Relaxed structures: HCrO2

In HCrO2, one Cr atom in 12 was replaced by Mn or Ni. All runs used one cell of 48 atoms, in which the atoms and the lattice relaxed.

HCrO2 (Pc), spin-polarized, relaxed in PBEsol (our DFT code):
{"group": "Pc", "cell": {"a": 2.871, "b": 4.326, "c": 5.64, "beta": 120.52}, "sites": [["Cr", "2a", 0.015, 0.2388, 0.0134], ["H", "2a", 0.5006, 0.2825, 0.5007], ["O", "2a", 0.3684, 0.4821, 0.3682], ["O", "2a", 0.6619, 0.017, 0.6636]]}

HCrO2 (Pc), spin-polarized, relaxed in BEEF-vdW (VASP):
{"group": "Pc", "cell": {"a": 2.97, "b": 4.421, "c": 5.762, "beta": 120.95}, "sites": [["Cr", "2a", 0.0164, 0.2301, 0.0152], ["H", "2a", 0.4935, 0.3096, 0.4935], ["O", "2a", 0.3688, 0.491, 0.3685], ["O", "2a", 0.6672, 0.0088, 0.6688]]}

HCrO2 (Pc), spin-polarized, relaxed in r2SCAN (our DFT code):
{"group": "Pc", "cell": {"a": 2.942, "b": 4.342, "c": 5.691, "beta": 121.07}, "sites": [["Cr", "2a", 0.016, 0.2339, 0.0151], ["H", "2a", 0.4957, 0.2992, 0.4957], ["O", "2a", 0.3693, 0.4886, 0.3691], ["O", "2a", 0.6651, 0.0112, 0.6661]]}

HCrO2 (Pc), spin-polarized, relaxed in HSE06 (our DFT code):
{"group": "Pc", "cell": {"a": 2.952, "b": 4.33, "c": 5.688, "beta": 121.21}, "sites": [["Cr", "2a", 0.0157, 0.2333, 0.0151], ["H", "2a", 0.4953, 0.301, 0.4953], ["O", "2a", 0.3699, 0.4899, 0.3697], ["O", "2a", 0.665, 0.0099, 0.6658]]}

Mn substituting for Cr in HCrO2 (Pc), 1 in 12, spin-polarized, relaxed in PBEsol (our DFT code):
48
Lattice="0.0035 4.3457 4.8896 0.0078 -4.3106 4.8586 8.6112 -4.3327 -0.0051" pbc="T T T"
O 1.423 -0.082 0.78
O 5.757 -2.248 1.794
O 2.873 -2.177 1.857
H 5.749 -3.112 2.438
H 8.612 -3.093 2.436
Cr 7.183 -5.355 2.494
H 2.872 -3.044 2.454
Cr 1.427 -1.017 2.494
Cr 4.339 -1.022 2.498
O 2.87 0.079 3.142
O 2.868 -4.257 3.239
O 5.733 -4.257 3.233
O 8.596 -4.235 3.235
O 7.181 -6.398 4.22
O 1.44 -2.068 4.228
O 4.318 -2.068 4.233
O 7.181 -2.07 4.235
O 1.44 2.256 4.241
H 4.298 -5.54 4.871
H 7.183 -5.538 4.865
Cr 0.007 -3.278 4.924
Cr 2.885 -3.28 4.937
Cr 5.754 -3.283 4.933
Cr 8.615 -3.273 4.936
H 1.448 -1.229 4.863
H 4.312 -1.224 4.873
H 7.18 -1.209 4.881
H 1.442 3.134 4.892
Mn 2.872 1.037 4.954
Cr 5.754 1.048 4.955
O 4.318 -4.399 5.645
O 7.18 -4.387 5.664
O 7.176 -0.061 5.679
O 1.457 -0.028 5.68
O 4.297 -0.039 5.689
O 0.016 -2.209 6.654
O 2.875 -2.22 6.657
O 5.743 -2.215 6.663
O 8.607 -2.224 6.665
H 2.876 -3.158 7.314
H 5.754 -3.076 7.311
H 8.613 -3.087 7.308
Cr 7.191 -5.337 7.367
Cr 1.467 -1.009 7.374
Cr 4.299 -1.018 7.379
O 5.763 -4.216 8.108
O 0.012 0.099 8.108
O 4.297 -2.074 9.118

Mn substituting for Cr in HCrO2 (Pc), 1 in 12, spin-polarized, relaxed in BEEF-vdW (VASP):
48
Lattice="0.0063 4.4341 4.9535 0.0339 -4.4244 4.9454 8.9326 -4.4569 0.0317" pbc="T T T"
O 1.475 -0.027 0.839
O 5.966 -2.278 1.855
O 2.984 -2.232 1.86
H 0.009 1.392 2.43
H 5.965 -3.075 2.476
H 2.985 -3.039 2.46
Cr 1.501 -1.013 2.544
Cr 7.465 -5.47 2.579
Cr 4.478 -1.032 2.571
O 2.999 -4.404 3.321
O 5.974 -4.421 3.35
O 8.938 -4.405 3.337
O 2.981 0.023 3.285
O 7.475 -6.622 4.323
O 1.521 -2.175 4.294
O 4.497 -2.19 4.321
O 7.455 -2.192 4.327
O 1.437 2.303 4.259
H 7.473 -5.822 4.941
H 1.525 -1.381 4.906
H 4.513 -1.395 4.948
H 7.457 -1.391 4.946
H 1.458 3.082 4.898
H 4.466 -5.849 4.952
Cr 0.036 -3.399 5.015
Cr 3.012 -3.418 5.034
Cr 8.944 -3.408 5.036
Mn 2.995 0.977 5.042
Cr 5.98 -3.433 5.054
Cr 5.979 0.984 5.07
O 4.487 -4.488 5.797
O 7.467 -4.483 5.812
O 4.537 -0.089 5.845
O 7.461 -0.058 5.817
O 1.53 -0.006 5.771
O 5.986 -2.279 6.81
O 8.949 -2.267 6.793
O 0.037 -2.231 6.758
O 3.003 -2.25 6.781
H 2.997 -3.055 7.395
H 5.993 -3.082 7.429
H 8.95 -3.071 7.408
Cr 7.484 -5.459 7.523
Cr 1.525 -0.997 7.501
Cr 4.506 -1.039 7.529
O 5.995 -4.408 8.291
O 8.963 -4.392 8.276
O 4.48 -2.222 9.294

Mn substituting for Cr in HCrO2 (Pc), 1 in 12, spin-polarized, relaxed in r2SCAN (our DFT code):
48
Lattice="0.0058 4.3526 4.8872 0.0324 -4.3438 4.8797 8.8482 -4.3748 0.0303" pbc="T T T"
O 1.463 -0.037 0.813
O 2.955 -2.206 1.837
O 5.908 -2.248 1.834
H 2.958 -3.033 2.439
H 0.01 1.321 2.407
Cr 7.392 -5.386 2.542
H 5.908 -3.065 2.453
Cr 1.485 -1.01 2.508
Cr 4.435 -1.031 2.538
O 2.953 0.038 3.229
O 2.973 -4.311 3.264
O 5.916 -4.331 3.291
O 8.854 -4.313 3.277
O 1.506 -2.125 4.238
O 1.427 2.267 4.212
O 7.401 -6.49 4.268
O 4.453 -2.139 4.268
O 7.382 -2.141 4.271
H 1.514 -1.314 4.844
H 1.445 3.072 4.846
H 4.421 -5.688 4.901
H 7.401 -5.669 4.885
Cr 0.033 -3.321 4.946
H 4.469 -1.321 4.897
H 7.384 -1.319 4.89
Cr 5.922 -3.354 4.984
Cr 2.983 -3.34 4.966
Cr 8.859 -3.33 4.968
Mn 2.964 0.988 4.975
Cr 5.918 0.984 5
O 4.445 -4.423 5.704
O 7.397 -4.413 5.72
O 4.49 -0.098 5.749
O 7.39 -0.068 5.723
O 1.524 -0.008 5.678
O 0.036 -2.202 6.669
O 2.974 -2.222 6.693
O 5.926 -2.25 6.721
O 8.863 -2.235 6.704
H 2.968 -3.052 7.308
H 5.936 -3.072 7.339
H 8.865 -3.06 7.32
Cr 7.412 -5.377 7.421
Cr 1.511 -0.997 7.396
Cr 4.459 -1.039 7.428
O 0.031 0.073 8.121
O 5.939 -4.316 8.167
O 4.428 -2.17 9.178

Mn substituting for Cr in HCrO2 (Pc), 1 in 12, spin-polarized, relaxed in HSE06 (our DFT code):
48
Lattice="0.004 4.3525 4.8971 0.0195 -4.3228 4.871 8.8511 -4.3533 0.0079" pbc="T T T"
O 1.464 -0.041 0.8
O 5.913 -2.223 1.816
O 2.954 -2.165 1.863
H 2.955 -2.993 2.439
H 5.909 -3.035 2.427
H 0.006 1.323 2.413
Cr 7.384 -5.354 2.519
Cr 1.482 -0.996 2.507
Cr 4.434 -1.009 2.522
O 2.952 0.047 3.182
O 2.963 -4.301 3.257
O 5.905 -4.31 3.266
O 8.848 -4.288 3.261
O 7.39 -6.461 4.247
O 1.493 -2.113 4.241
O 1.466 2.243 4.247
O 4.444 -2.121 4.258
O 7.385 -2.122 4.26
H 1.504 -1.309 4.846
H 4.41 -5.657 4.876
H 7.393 -5.646 4.859
Cr 0.019 -3.31 4.941
H 4.447 -1.315 4.874
H 7.383 -1.307 4.873
H 1.471 3.057 4.866
Cr 2.97 -3.321 4.955
Cr 5.916 -3.33 4.963
Cr 8.859 -3.31 4.957
Mn 2.958 1.002 4.975
Cr 5.911 1.007 4.986
O 4.442 -4.39 5.676
O 7.394 -4.377 5.698
O 1.529 0.007 5.685
O 4.444 -0.045 5.729
O 7.382 -0.041 5.711
O 0.027 -2.181 6.673
O 2.965 -2.197 6.687
O 5.912 -2.208 6.702
O 8.855 -2.204 6.693
H 2.963 -3.04 7.291
H 5.923 -3.027 7.314
H 8.86 -3.019 7.303
Cr 7.403 -5.336 7.401
Cr 1.506 -0.988 7.402
Cr 4.437 -1.009 7.417
O 5.931 -4.277 8.146
O 0.025 0.071 8.13
O 4.41 -2.137 9.168

Ni substituting for Cr in HCrO2 (Pc), 1 in 12, spin-polarized, relaxed in PBEsol (our DFT code):
48
Lattice="0.0011 4.3251 4.8525 0.0009 -4.3062 4.8358 8.6318 -4.3154 -0.0065" pbc="T T T"
O 1.443 -0.064 0.81
O 5.769 -2.255 1.768
O 2.886 -2.209 1.809
H 2.879 -3.061 2.415
H 5.76 -3.146 2.421
H 0.003 1.217 2.411
Cr 7.204 -5.347 2.466
Cr 1.43 -1.061 2.497
Cr 4.36 -1.063 2.494
O 2.868 -4.278 3.234
O 5.747 -4.247 3.185
O 8.617 -4.242 3.206
O 2.884 0.072 3.165
O 7.22 -6.38 4.184
O 1.45 -2.103 4.163
O 4.304 -2.107 4.153
O 7.166 -2.068 4.194
O 1.394 2.24 4.199
H 4.324 -5.559 4.826
H 7.199 -5.506 4.83
H 7.188 -1.189 4.843
H 1.425 3.081 4.846
Cr 0.053 -3.263 4.88
Cr 5.707 -3.262 4.879
Cr 8.587 -3.264 4.888
Cr 2.881 -3.228 4.908
Ni 2.877 1.083 4.915
Cr 5.812 1.052 4.894
H 1.429 -0.943 4.985
H 4.316 -0.932 4.98
O 7.157 -4.377 5.614
O 1.389 -0.089 5.624
O 4.356 -0.084 5.614
O 7.219 -0.069 5.622
O 4.306 -4.359 5.653
O 0.01 -2.221 6.614
O 2.871 -2.178 6.587
O 5.747 -2.219 6.614
O 8.626 -2.241 6.618
H 5.757 -3.08 7.245
Cr 7.193 -5.341 7.31
Cr 1.472 -1.054 7.342
Cr 4.284 -1.053 7.337
H 0.001 1.197 7.272
H 2.88 -3.366 7.396
O 0.005 0.07 8.044
O 5.768 -4.233 8.052
O 4.359 -2.066 9.038

Ni substituting for Cr in HCrO2 (Pc), 1 in 12, spin-polarized, relaxed in BEEF-vdW (VASP):
48
Lattice="0.0007 4.4153 4.9356 -0.0008 -4.3975 4.9199 8.9148 -4.4049 -0.008" pbc="T T T"
O 1.498 -0.031 0.856
O 5.959 -2.271 1.793
O 2.98 -2.237 1.849
H 5.957 -3.085 2.409
H 8.912 -3.062 2.395
H 2.976 -3.048 2.443
Cr 7.423 -5.417 2.504
Cr 1.47 -1.075 2.557
Cr 4.501 -1.076 2.553
H 2.974 0.89 2.645
O 2.978 0.064 3.231
O 2.966 -4.406 3.318
O 5.926 -4.383 3.263
O 8.894 -4.374 3.279
O 7.456 -6.553 4.246
O 1.51 -2.201 4.22
O 4.441 -2.195 4.216
O 7.398 -2.149 4.255
O 1.431 2.261 4.282
H 4.48 -5.757 4.882
H 7.441 -5.745 4.861
Cr 5.869 -3.367 4.948
H 7.411 -1.342 4.87
H 1.459 3.055 4.905
Cr 0.072 -3.367 4.958
Cr 8.856 -3.365 4.964
Cr 2.97 -3.291 5.006
Cr 6.009 1.041 4.968
Ni 2.974 1.104 5.013
H 1.474 -0.902 5.121
H 4.465 -0.9 5.117
O 7.385 -4.428 5.726
O 1.424 -0.088 5.724
O 4.512 -0.085 5.72
O 7.457 -0.026 5.736
O 4.439 -4.42 5.772
O 8.906 -2.257 6.727
O 0.012 -2.242 6.722
O 2.97 -2.187 6.693
O 5.928 -2.236 6.719
H 8.907 -3.066 7.343
H 5.948 -3.048 7.318
Cr 7.443 -5.411 7.431
Cr 1.52 -1.072 7.488
Cr 4.412 -1.072 7.479
O 5.96 -4.366 8.206
O 0.007 0.029 8.204
O 4.51 -2.134 9.197

Ni substituting for Cr in HCrO2 (Pc), 1 in 12, spin-polarized, relaxed in r2SCAN (our DFT code) (doubtful):
48
Lattice="-0.0027 4.3359 4.8661 -0.0091 -4.3311 4.862 8.8273 -4.3271 -0.0126" pbc="T T T"
O 1.49 -0.037 0.834
O 2.944 -2.214 1.818
O 5.891 -2.234 1.768
H 5.883 -3.07 2.384
H 2.948 -3.026 2.417
H -0.002 1.277 2.391
Cr 7.348 -5.348 2.474
Cr 1.46 -1.068 2.522
Cr 4.436 -1.063 2.508
O 5.858 -4.298 3.198
O 8.813 -4.295 3.223
O 2.939 0.065 3.188
O 2.94 -4.326 3.291
O 7.374 -6.438 4.198
O 1.519 -2.182 4.174
O 4.379 -2.142 4.176
O 7.328 -2.106 4.198
O 1.416 2.222 4.227
H 4.413 -5.631 4.814
H 7.357 -5.605 4.815
H 7.342 -1.274 4.815
H 1.449 3.031 4.846
Cr 0.044 -3.311 4.913
Cr 5.822 -3.291 4.887
Cr 8.775 -3.298 4.899
Cr 2.939 -3.232 4.943
Cr 5.934 1.036 4.896
Ni 2.942 1.083 4.941
H 4.418 -0.913 5.028
H 1.465 -0.901 5.052
O 7.316 -4.375 5.637
O 4.462 -0.085 5.635
O 7.374 -0.043 5.64
O 4.356 -4.34 5.668
O 1.415 -0.089 5.652
O -0.002 -2.224 6.648
O 2.945 -2.172 6.58
O 5.865 -2.213 6.635
O 8.818 -2.232 6.641
H 5.878 -3.044 7.237
Cr 7.353 -5.343 7.334
H 8.816 -3.065 7.259
Cr 1.479 -1.067 7.395
Cr 4.375 -1.058 7.365
H 2.925 -3.442 7.459
O 5.886 -4.286 8.079
O -0.006 0.034 8.087
O 4.45 -2.101 9.067
